NbPdSi (I4mm)

This crystal was modelled from NbPdGa (I4mm) by replacing Ga by Si.

Structure relaxed by r2SCAN in our DFT code. Relaxed separately: PBEsol (our DFT code).

Computing times, on virtual CPUs of a shared AMD EPYC server
Method | k-points | One run
r2SCAN (our DFT code) | 12×12×12 | 33 s on 1 CPU
PBEsol (our DFT code) | 12×12×12 | 25 s on 1 CPU
rMGGAC (VASP) | 12×12×12 | not given
r2SCAN+SOC (our DFT code) | 12×12×12 | 75 s on 1 CPU
HSE06 (our DFT code) | 10×10×10 | 35 s on 4 CPUs
RPA@r2SCAN (VASP) | n/a | not given
PBEsol+DMFT (w2dynamics) | 20×20×20 | not given
One run is the wall time to compute the 3-atom cell from scratch, at fixed geometry with those k-points, plus any analysis of its bands, orbitals and charges, which differs between methods. The RPA's time for a cell covers about twenty starts of its program, on the primitive cell and several k-meshes, which count as one run. DMFT's k-points and times are for primitive cells, which can have fewer atoms, and one run covers its bands and all the iterations of its loop.

The plasma energy is the unscreened one, from the bands' slopes on the Fermi surface, which was sampled on a fine grid of its own, and not on the k-mesh. It is not the plasmon's energy, which is shifted by transitions between bands. Among metals that have been measured, Drude fits to optical data mostly come within 10% of such values for simple and noble metals. They are up to about 40% lower for transition metals and their compounds, and lower still for strongly correlated ones. The mean over directions is a root mean square, and can be far from the value in any one direction: here the values in the basal plane and along c differ by a factor of up to 1.8. The resistivity is only the part that phonons cause in a perfect, ordered crystal, by the Boltzmann equation with harmonic phonons and no thermal expansion. In tests, half of 74 compounds measured 1.1 to 2 times r2SCAN's value, or 1.2 to 2.1 times PBEsol's, in part from their defects. A quarter measured more, carbides often several times as much, and a few about a third less than was computed. With a mean free path under about 3 nm a real metal's resistivity begins to saturate. That is left out, and may be why PBEsol puts titanium's and vanadium's about 25% high. Vanadium's is 60% high in r2SCAN, which makes its coupling too strong. The mean over directions is the inverse of the mean conductivity, and is near a polycrystal's value.

The crystal is tetragonal (I4mm). Its primitive cell in POSCAR format:
NbPdSi
1.0
0 -2.9351 0
-2.9351 0 0
1.4675 -1.4675 -5.2052
Si Nb Pd
1 1 1
Direct
0.6761 0.3239 0.6477
0.0059 0.9941 0.9881
0.3054 0.6946 0.3892

Formation energy (eV/atom): r2SCAN gives −0.414, PBEsol gives −0.487
Volume per atom (Å³): r2SCAN gives 14.95, PBEsol gives 14.71
Resistivity from phonons at 300 K (mean over directions), in μΩ cm: r2SCAN gives 66.3, PBEsol gives 64.7
Drude plasma energy (mean over directions), in eV: r2SCAN gives 3.95, PBEsol gives 4.02

It has no band gap in r2SCAN. It has none in HSE06 either. Dynamical mean-field theory (PBEsol+DMFT in w2dynamics; U = 3 eV and J = 0.48 eV on Nb d; U = 5.1 eV and J = 0.7 eV on Pd d) describes the paramagnet at 600 K. Such results depend on U and J. The paramagnet is a Fermi liquid. It has a mass enhancement of 1.1 and no large unscreened d moment.

A sample of this composition has been made, with a cell that fits Pnma (Valldor et al., 2006).

At 0 K, r2SCAN finds no imaginary vibration in a supercell of 375 atoms, though the machine-learned potential SevenNet-l3i5 finds it unstable, with imaginary vibration in a supercell of 12 atoms (down to 41i cm⁻¹). The RPA's numerical error is about 5 meV per atom in a crystal with a clear gap and 15 in one without, or at times three times that, so it doesn't resolve smaller differences. In RPA@r2SCAN (VASP), at the r2SCAN geometry, this crystal's formation energy from the elements is −0.401 eV/atom.